Relaxed structures: Cu6TeSe5

Biaxial strain was applied to Cu6TeSe5 in the (0001) plane. Positive strain is tensile. The atoms and the rest of the lattice relaxed, so that the only stress is the imposed one.

Cu6TeSe5 (P3m1), -2% biaxial strain in the (0001) plane, relaxed in PBE (VASP):
{"group": "P3m1", "cell": {"a": 3.96, "c": 18.119}, "sites": [["Cu", "1b", "1/3", "2/3", 0.1056], ["Cu", "1b", "1/3", "2/3", 0.3772], ["Cu", "1b", "1/3", "2/3", 0.7212], ["Cu", "1c", "2/3", "1/3", 0.2773], ["Cu", "1c", "2/3", "1/3", 0.628], ["Cu", "1c", "2/3", "1/3", 0.8976], ["Se", "1a", 0, 0, 0.0683], ["Se", "1a", 0, 0, 0.422], ["Se", "1a", 0, 0, 0.9331], ["Se", "1b", "1/3", "2/3", 0.2413], ["Se", "1c", "2/3", "1/3", 0.7607], ["Te", "1a", 0, 0, 0.5677]]}

Cu6TeSe5 (P3m1), -1% biaxial strain in the (0001) plane, relaxed in PBE (VASP):
{"group": "P3m1", "cell": {"a": 4.0, "c": 18.015}, "sites": [["Cu", "1b", "1/3", "2/3", 0.1051], ["Cu", "1b", "1/3", "2/3", 0.3791], ["Cu", "1b", "1/3", "2/3", 0.7241], ["Cu", "1c", "2/3", "1/3", 0.2735], ["Cu", "1c", "2/3", "1/3", 0.6264], ["Cu", "1c", "2/3", "1/3", 0.8983], ["Se", "1a", 0, 0, 0.0686], ["Se", "1a", 0, 0, 0.4221], ["Se", "1a", 0, 0, 0.9328], ["Se", "1b", "1/3", "2/3", 0.242], ["Se", "1c", "2/3", "1/3", 0.76], ["Te", "1a", 0, 0, 0.5681]]}

Cu6TeSe5 (P3m1), +1% biaxial strain in the (0001) plane, relaxed in PBE (VASP):
{"group": "P3m1", "cell": {"a": 4.081, "c": 17.821}, "sites": [["Cu", "1b", "1/3", "2/3", 0.1047], ["Cu", "1b", "1/3", "2/3", 0.3836], ["Cu", "1b", "1/3", "2/3", 0.7337], ["Cu", "1c", "2/3", "1/3", 0.2606], ["Cu", "1c", "2/3", "1/3", 0.6226], ["Cu", "1c", "2/3", "1/3", 0.8993], ["Se", "1a", 0, 0, 0.0691], ["Se", "1a", 0, 0, 0.4224], ["Se", "1a", 0, 0, 0.9323], ["Se", "1b", "1/3", "2/3", 0.244], ["Se", "1c", "2/3", "1/3", 0.7586], ["Te", "1a", 0, 0, 0.569]]}

Cu6TeSe5 (P3m1), +2% biaxial strain in the (0001) plane, relaxed in PBE (VASP):
{"group": "P3m1", "cell": {"a": 4.122, "c": 17.737}, "sites": [["Cu", "1b", "1/3", "2/3", 0.1082], ["Cu", "1b", "1/3", "2/3", 0.389], ["Cu", "1b", "1/3", "2/3", 0.7393], ["Cu", "1c", "2/3", "1/3", 0.2352], ["Cu", "1c", "2/3", "1/3", 0.622], ["Cu", "1c", "2/3", "1/3", 0.9011], ["Se", "1a", 0, 0, 0.0706], ["Se", "1a", 0, 0, 0.4235], ["Se", "1a", 0, 0, 0.9332], ["Se", "1b", "1/3", "2/3", 0.2482], ["Se", "1c", "2/3", "1/3", 0.759], ["Te", "1a", 0, 0, 0.5706]]}

Cu6TeSe5 (P3m1), +2% biaxial strain in the (0001) plane, other dimensions held, relaxed in PBE (VASP):
{"group": "P3m1", "cell": {"a": 4.122, "c": 17.912}, "sites": [["Cu", "1b", "1/3", "2/3", 0.1077], ["Cu", "1b", "1/3", "2/3", 0.388], ["Cu", "1b", "1/3", "2/3", 0.7394], ["Cu", "1c", "2/3", "1/3", 0.2395], ["Cu", "1c", "2/3", "1/3", 0.6221], ["Cu", "1c", "2/3", "1/3", 0.9003], ["Se", "1a", 0, 0, 0.0699], ["Se", "1a", 0, 0, 0.4238], ["Se", "1a", 0, 0, 0.9333], ["Se", "1b", "1/3", "2/3", 0.2476], ["Se", "1c", "2/3", "1/3", 0.7584], ["Te", "1a", 0, 0, 0.57]]}
